Orthorhombic MnBiBO4 from first principles

The starting structure is that of PbBiBO4 (Cmce), with Pb replaced by Mn.

VASP relaxed the atoms and the lattice in PBE+U, with PBE PAW potentials (B, O, Mn_pv, Bi), a 520 eV cutoff, Gaussian smearing of 0.05 eV, U = 3.9 eV on Mn d and 3×3×4 k-points along the computed cell's own vectors. r2SCAN was run once at that geometry, with no U, from the same starting spins. The spins are collinear and spin–orbit coupling is left out, so no moment has an orbital part. An atom's moment is the part within a sphere round it, so the atoms' moments needn't add up to the cell's. In a test, such moments on V to Ni lay typically 0.2 to 0.4 μB from measured ordered moments. In a test, a search of spin orders like the one below ended with antiparallel spins for three in four known antiferromagnets, and with parallel ones for seven in eight ferromagnets.

Computing times, on virtual CPUs of a shared Intel Xeon server
Method | k-points | Work | Runs | Total CPU time
PBE+U (VASP) | 3×3×4 | 1 cell of 28 atoms, relaxed | 6 | 3.1 h
r2SCAN (VASP) | 3×3×4 | 1 cell of 28 atoms, fixed geometry | 1 | 1.8 h
A total includes any relaxation, mostly from another method's geometry, and further runs for band edges, spin states, other properties or references, whose cells and meshes can differ.

The atoms moved far, or the cell changed much in shape, as it relaxed. So its bonds may not be those of the starting structure. The PBE+U formation energy is against the pure elements, each relaxed by the same method but with no U on Mn. It includes the fitted corrections of Wang et al. (2021) that the Materials Project uses: −0.687 eV for each O and −1.668 eV for each Mn. In a test on known compounds, such values lay typically 0.05 eV per atom from measured enthalpies, and over 0.18 in one case of ten. It doesn't show whether the crystal is stable against other compounds.

The crystal is orthorhombic (Cmce). Its 28-atom cell in POSCAR format:
MnBiBO4
1.0
5.9294 -5.266 0
5.9294 5.266 0
0 0 6.6524
B O Mn Bi
4 16 4 4
Direct
0.9809 0.5191 0.25
0.5191 0.9809 0.75
0.0191 0.4809 0.75
0.4809 0.0191 0.25
0.8109 0.4883 0.2446
0.4883 0.8109 0.7554
0.9883 0.3109 0.7446
0.3109 0.9883 0.2554
0.1891 0.5117 0.7554
0.5117 0.1891 0.2446
0.0117 0.6891 0.2554
0.6891 0.0117 0.7446
0.6218 0.3782 0.5818
0.3782 0.6218 0.4182
0.8782 0.1218 0.0818
0.1218 0.8782 0.9182
0.1116 0.3884 0.25
0.3884 0.1116 0.75
0.8884 0.6116 0.75
0.6116 0.8884 0.25
0.7529 0.2471 0.3219
0.2471 0.7529 0.6781
0.7471 0.2529 0.8219
0.2529 0.7471 0.1781
0.656 0.656 0.5
0.156 0.156 0
0.344 0.344 0.5
0.844 0.844 0

Spin moments in μB, in the same order of atoms:
PBE+U: 0.00 0.00 0.00 0.00 0.02 0.02 −0.02 −0.02 0.02 0.02 −0.02 −0.02 0.00 0.00 0.00 0.00 0.00 0.00 0.00 0.00 4.59 4.59 −4.59 −4.59 0.00 0.00 0.00 0.00
r2SCAN: 0.00 0.00 0.00 0.00 0.04 0.04 −0.04 −0.04 0.04 0.04 −0.04 −0.04 −0.01 −0.01 0.01 0.01 0.00 0.00 0.00 0.00 4.49 4.49 −4.49 −4.49 0.00 0.00 0.00 0.00

Property | Method and value
Net spin moment of the 28-atom cell | PBE+U gives 0.00 μB, r2SCAN gives 0.00 μB
Formation energy | PBE+U gives −2.154 eV/atom
Volume | PBE+U gives 14.84 Å³ per atom

In PBE+U the state given has antiparallel spins that cancel, and a gap at the computed k-points. Its spins started with sizes of 5 μB on Mn. The crystal was first relaxed from a start with parallel spins, and two other patterns of signs were then tried at that geometry. The lower lay 17 meV per atom of Mn below the first state, so it was relaxed in its turn and is the one given. The first had parallel spins, with a net moment of 20.00 μB for this cell. An order that wasn't tried may lie lower. The relaxation kept the symmetry of the atoms and their starting spins. Any distortions of under 0.02 Å were then averaged out.